Relaxed structures: Ga5As2Sb3

Films of Ga5As2Sb3 with (100) faces were cut to different thicknesses. Each has the bulk's composition, and bare surfaces. Indices refer to the conventional cell of the ordered crystal (I-4m2). On the cubic axes of the simpler crystal in which As and Sb aren't told apart, (100) is of the type {110}. The in-plane lattice was held at the bulk's, and all atoms relaxed.

Ga5As2Sb3 (I-4m2), relaxed in r2SCAN+rVV10:
{"group": "I-4m2", "cell": {"a": 4.197, "c": 29.5}, "sites": [["As", "4f", 0, 0.5, 0.5456], ["Ga", "2b", 0, 0, 0.5], ["Ga", "4e", 0, 0, 0.0915], ["Ga", "4e", 0, 0, 0.3029], ["Sb", "2d", 0, 0.5, 0.75], ["Sb", "4f", 0, 0.5, 0.1444]]}

The (100) surface of Ga5As2Sb3 (I-4m2), 4.2 Å film, relaxed in HSE06:
20
Lattice="4.2203 0 0 0 29.6994 0 0 0 15.103" pbc="T T F"
Sb 0 22.537 5.795
Sb 0 4.896 6.223
Sb 0 10.462 6.185
As 0 28.35 6.403
As 0 16.557 6.621
Ga 2.11 23.566 6.978
Ga 2.11 11.631 7.205
Ga 2.11 29.378 7.211
Ga 2.11 5.846 7.458
Ga 2.11 17.548 7.474
Ga 0 2.699 7.629
Ga 0 20.696 7.645
Ga 0 14.528 7.892
Ga 0 26.48 7.898
Ga 0 8.716 8.125
As 2.11 1.708 8.482
As 2.11 13.5 8.7
Sb 2.11 19.746 8.88
Sb 2.11 25.312 8.918
Sb 2.11 7.687 9.308

The (100) surface of Ga5As2Sb3 (I-4m2), 4.2 Å film, relaxed in PBEsol:
20
Lattice="4.2059 0 0 0 29.5246 0 0 0 15.103" pbc="T T F"
Sb 0 22.411 5.782
Sb 0 4.883 6.232
Sb 0 10.399 6.192
As 0 28.191 6.394
As 0 16.467 6.607
Ga 2.103 23.408 6.988
Ga 2.103 11.549 7.23
Ga 2.103 29.203 7.222
Ga 2.103 5.811 7.479
Ga 2.103 17.446 7.473
Ga 0 2.684 7.63
Ga 0 20.573 7.624
Ga 0 14.44 7.881
Ga 0 26.311 7.873
Ga 0 8.645 8.115
As 2.103 1.705 8.496
As 2.103 13.428 8.709
Sb 2.103 19.645 8.871
Sb 2.103 25.161 8.911
Sb 2.103 7.649 9.321

The (100) surface of Ga5As2Sb3 (I-4m2), 4.2 Å film, relaxed in r2SCAN:
20
Lattice="4.2145 0 0 0 29.6326 0 0 0 15.103" pbc="T T F"
Sb 0 22.492 5.785
Sb 0 4.904 6.233
Sb 0 10.423 6.187
As 0 28.277 6.423
As 0 16.526 6.644
Ga 2.107 23.51 6.971
Ga 2.107 11.592 7.199
Ga 2.107 29.306 7.215
Ga 2.107 5.843 7.468
Ga 2.107 17.514 7.485
Ga 0 2.698 7.618
Ga 0 20.66 7.635
Ga 0 14.49 7.888
Ga 0 26.408 7.904
Ga 0 8.693 8.132
As 2.107 1.71 8.459
As 2.107 13.461 8.68
Sb 2.107 19.72 8.87
Sb 2.107 25.24 8.916
Sb 2.107 7.676 9.318

The (100) surface of Ga5As2Sb3 (I-4m2), 4.2 Å film, relaxed in r2SCAN+rVV10:
20
Lattice="4.1973 0 0 0 29.499 0 0 0 15.103" pbc="T T F"
Sb 0 22.402 5.758
Sb 0 10.326 6.15
Sb 0 4.934 6.213
As 0 28.115 6.462
As 0 16.479 6.691
Ga 2.099 23.397 6.968
Ga 2.099 11.501 7.159
Ga 2.099 29.158 7.232
Ga 2.099 5.847 7.472
Ga 2.099 17.462 7.536
Ga 0 2.712 7.567
Ga 0 20.596 7.631
Ga 0 14.408 7.871
Ga 0 26.25 7.944
Ga 0 8.648 8.135
As 2.099 1.73 8.412
As 2.099 13.365 8.641
Sb 2.099 19.683 8.89
Sb 2.099 25.075 8.953
Sb 2.099 7.652 9.345

The (100) surface of Ga5As2Sb3 (I-4m2), 6.3 Å film, relaxed in HSE06:
30
Lattice="4.2203 0 0 0 29.6994 0 0 0 17.2059" pbc="T T F"
Sb 0 4.272 6.176
Sb 0 10.505 6.182
Sb 0 22.226 6.174
As 0 16.153 6.36
As 0 28.354 6.363
Ga 2.11 5.644 6.875
Ga 2.11 11.847 6.928
Ga 2.11 17.359 6.895
Ga 2.11 23.602 6.868
Ga 2.11 29.535 6.945
As 2.11 1.656 8.603
Ga 0 3.069 8.603
Sb 2.11 7.654 8.603
Ga 0 9.289 8.603
As 2.11 13.639 8.603
Ga 0 15.045 8.603
Sb 2.11 19.402 8.603
Ga 0 21.031 8.603
Sb 2.11 25.602 8.603
Ga 0 27.232 8.603
Ga 2.11 5.644 10.331
Ga 2.11 11.847 10.278
Ga 2.11 17.359 10.311
Ga 2.11 23.602 10.338
Ga 2.11 29.535 10.261
As 0 16.153 10.846
As 0 28.354 10.843
Sb 0 4.272 11.03
Sb 0 10.505 11.024
Sb 0 22.226 11.032

The (100) surface of Ga5As2Sb3 (I-4m2), 6.3 Å film, relaxed in PBEsol:
30
Lattice="4.2059 0 0 0 29.5246 0 0 0 17.2059" pbc="T T F"
Sb 0 4.232 6.176
Sb 0 10.43 6.177
Sb 0 22.083 6.175
As 0 16.041 6.359
As 0 28.188 6.357
Ga 2.103 5.59 6.918
Ga 2.103 17.23 6.935
Ga 2.103 23.442 6.921
Ga 2.103 11.761 6.966
Ga 2.103 29.36 6.97
As 2.103 1.663 8.603
Ga 0 3.078 8.603
Sb 2.103 7.618 8.603
Ga 0 9.298 8.603
As 2.103 13.567 8.603
Ga 0 14.986 8.603
Sb 2.103 19.294 8.603
Ga 0 20.952 8.603
Sb 2.103 25.467 8.603
Ga 0 27.139 8.603
Ga 2.103 11.761 10.239
Ga 2.103 29.36 10.236
Ga 2.103 5.59 10.288
Ga 2.103 17.23 10.271
Ga 2.103 23.442 10.285
As 0 16.041 10.847
As 0 28.188 10.849
Sb 0 4.232 11.03
Sb 0 10.43 11.029
Sb 0 22.083 11.031

The (100) surface of Ga5As2Sb3 (I-4m2), 6.3 Å film, relaxed in r2SCAN:
30
Lattice="4.2145 0 0 0 29.6326 0 0 0 17.2059" pbc="T T F"
Sb 0 4.261 6.176
Sb 0 10.486 6.183
Sb 0 22.179 6.177
As 0 16.109 6.364
As 0 28.298 6.367
Ga 2.107 5.628 6.876
Ga 2.107 11.823 6.929
Ga 2.107 17.31 6.895
Ga 2.107 23.55 6.871
Ga 2.107 29.474 6.944
As 2.107 1.653 8.603
Ga 0 3.062 8.603
Sb 2.107 7.635 8.603
Ga 0 9.271 8.603
As 2.107 13.605 8.603
Ga 0 15.007 8.603
Sb 2.107 19.353 8.603
Ga 0 20.983 8.603
Sb 2.107 25.549 8.603
Ga 0 27.18 8.603
Ga 2.107 5.628 10.33
Ga 2.107 11.823 10.277
Ga 2.107 17.31 10.31
Ga 2.107 23.55 10.335
Ga 2.107 29.474 10.262
As 0 16.109 10.842
As 0 28.298 10.839
Sb 0 4.261 11.03
Sb 0 10.486 11.023
Sb 0 22.179 11.029

The (100) surface of Ga5As2Sb3 (I-4m2), 6.3 Å film, relaxed in r2SCAN+rVV10:
30
Lattice="4.1973 0 0 0 29.499 0 0 0 17.2059" pbc="T T F"
Sb 0 4.234 6.177
Sb 0 10.431 6.182
Sb 0 22.072 6.178
As 0 16.031 6.364
As 0 28.168 6.366
Ga 2.099 5.603 6.881
Ga 2.099 11.769 6.932
Ga 2.099 17.232 6.899
Ga 2.099 23.443 6.877
Ga 2.099 29.345 6.945
As 2.099 1.649 8.603
Ga 0 3.054 8.603
Sb 2.099 7.603 8.603
Ga 0 9.24 8.603
As 2.099 13.544 8.603
Ga 0 14.944 8.603
Sb 2.099 19.267 8.603
Ga 0 20.896 8.603
Sb 2.099 25.437 8.603
Ga 0 27.068 8.603
Ga 2.099 5.603 10.325
Ga 2.099 11.769 10.274
Ga 2.099 17.232 10.307
Ga 2.099 23.443 10.329
Ga 2.099 29.345 10.261
As 0 16.031 10.842
As 0 28.168 10.84
Sb 0 4.234 11.029
Sb 0 10.431 11.024
Sb 0 22.072 11.028

The (100) surface of Ga5As2Sb3 (I-4m2), 8.4 Å film, relaxed in HSE06:
40
Lattice="4.2203 0 0 0 29.6994 0 0 0 19.3089" pbc="T T F"
Sb 0 22.234 6.017
Sb 0 4.25 6.183
Sb 0 10.563 6.204
As 0 28.394 6.335
As 0 16.079 6.364
Ga 2.11 17.26 6.95
Ga 2.11 23.534 6.851
Ga 2.11 5.557 7.01
Ga 2.11 11.809 7.123
Ga 2.11 29.495 7.063
Ga 0 20.928 8.353
Ga 0 27.08 8.427
Ga 0 2.966 8.533
Ga 0 9.151 8.475
Ga 0 14.962 8.57
Sb 2.11 19.343 8.553
Sb 2.11 25.494 8.591
As 2.11 1.589 8.71
Sb 2.11 7.565 8.704
As 2.11 13.593 8.773
As 0 28.443 10.536
As 0 16.439 10.599
Sb 0 22.415 10.605
Ga 2.11 0.113 10.739
Sb 0 10.644 10.718
Sb 0 4.493 10.756
Ga 2.11 17.816 10.775
Ga 2.11 24.001 10.834
Ga 2.11 12.23 10.882
Ga 2.11 6.078 10.956
Ga 0 14.645 12.246
Ga 0 26.659 12.186
Ga 0 20.407 12.299
Ga 0 2.41 12.359
Ga 0 8.684 12.458
As 2.11 1.229 12.945
As 2.11 13.544 12.974
Sb 2.11 19.099 13.125
Sb 2.11 25.413 13.105
Sb 2.11 7.384 13.292

The (100) surface of Ga5As2Sb3 (I-4m2), 8.4 Å film, relaxed in PBEsol:
40
Lattice="4.2059 0 0 0 29.5246 0 0 0 19.3089" pbc="T T F"
Sb 0 22.101 6.04
Sb 0 4.202 6.191
Sb 0 10.509 6.187
As 0 28.211 6.346
As 0 15.987 6.368
Ga 2.103 23.386 6.895
Ga 2.103 5.501 7.029
Ga 2.103 17.157 6.975
Ga 2.103 11.736 7.13
Ga 2.103 29.304 7.089
Ga 0 20.824 8.378
Ga 0 26.927 8.447
Ga 0 2.949 8.544
Ga 0 9.11 8.452
Ga 0 14.882 8.569
Sb 2.103 19.242 8.564
Sb 2.103 25.348 8.621
As 2.103 1.581 8.719
Sb 2.103 7.529 8.687
As 2.103 13.523 8.769
As 0 28.285 10.539
As 0 16.343 10.59
Sb 0 22.291 10.622
Ga 2.103 0.12 10.74
Sb 0 4.48 10.745
Sb 0 10.586 10.688
Ga 2.103 17.711 10.764
Ga 2.103 6.061 10.931
Ga 2.103 12.165 10.862
Ga 2.103 23.872 10.857
Ga 0 14.541 12.22
Ga 0 26.499 12.179
Ga 0 2.394 12.334
Ga 0 20.263 12.28
Ga 0 8.624 12.414
As 2.103 1.224 12.94
As 2.103 13.449 12.962
Sb 2.103 18.964 13.118
Sb 2.103 25.272 13.122
Sb 2.103 7.339 13.269

The (100) surface of Ga5As2Sb3 (I-4m2), 8.4 Å film, relaxed in r2SCAN:
40
Lattice="4.2145 0 0 0 29.6326 0 0 0 19.3089" pbc="T T F"
Sb 0 22.182 6.032
Sb 0 4.227 6.192
Sb 0 10.548 6.203
As 0 28.33 6.347
As 0 16.039 6.372
Ga 2.107 17.217 6.948
Ga 2.107 23.482 6.856
Ga 2.107 5.536 7.005
Ga 2.107 11.791 7.116
Ga 2.107 29.429 7.065
Ga 0 20.885 8.371
Ga 0 27.024 8.438
Ga 0 2.954 8.546
Ga 0 9.137 8.474
Sb 2.107 19.3 8.547
Ga 0 14.928 8.573
Sb 2.107 25.439 8.59
As 2.107 1.581 8.711
Sb 2.107 7.55 8.686
As 2.107 13.564 8.767
As 0 28.381 10.542
As 0 16.398 10.598
Sb 0 22.366 10.623
Ga 2.107 0.112 10.736
Sb 0 10.623 10.718
Sb 0 4.483 10.762
Ga 2.107 17.77 10.763
Ga 2.107 23.954 10.835
Ga 2.107 6.069 10.938
Ga 2.107 12.207 10.871
Ga 0 14.612 12.244
Ga 0 26.607 12.192
Ga 0 20.352 12.304
Ga 0 2.4 12.361
Ga 0 8.665 12.453
As 2.107 1.223 12.937
As 2.107 13.514 12.962
Sb 2.107 19.043 13.117
Sb 2.107 25.364 13.106
Sb 2.107 7.366 13.277

The (100) surface of Ga5As2Sb3 (I-4m2), 8.4 Å film, relaxed in r2SCAN+rVV10:
40
Lattice="4.1973 0 0 0 29.499 0 0 0 19.3089" pbc="T T F"
Sb 0 22.074 6.023
Sb 0 4.208 6.2
Sb 0 10.493 6.215
As 0 28.211 6.335
As 0 15.951 6.374
Ga 2.099 23.371 6.854
Ga 2.099 5.514 7.024
Ga 2.099 17.13 6.952
Ga 2.099 11.734 7.135
Ga 2.099 29.306 7.063
Ga 0 20.793 8.362
Ga 0 26.908 8.423
Ga 0 9.103 8.489
Sb 2.099 19.211 8.544
Ga 0 2.947 8.552
Ga 0 14.859 8.579
Sb 2.099 25.328 8.581
As 2.099 1.579 8.716
Sb 2.099 7.519 8.705
As 2.099 13.501 8.783
As 0 28.251 10.525
As 0 16.328 10.593
Sb 0 22.268 10.604
Ga 2.099 0.109 10.73
Sb 0 10.578 10.728
Sb 0 4.462 10.765
Ga 2.099 17.696 10.757
Ga 2.099 23.852 10.82
Ga 2.099 6.044 10.947
Ga 2.099 12.159 10.886
Ga 0 14.556 12.246
Ga 0 26.483 12.174
Ga 0 20.263 12.285
Ga 0 2.38 12.357
Ga 0 8.622 12.455
As 2.099 1.201 12.935
As 2.099 13.462 12.973
Sb 2.099 18.958 13.109
Sb 2.099 25.243 13.094
Sb 2.099 7.325 13.286
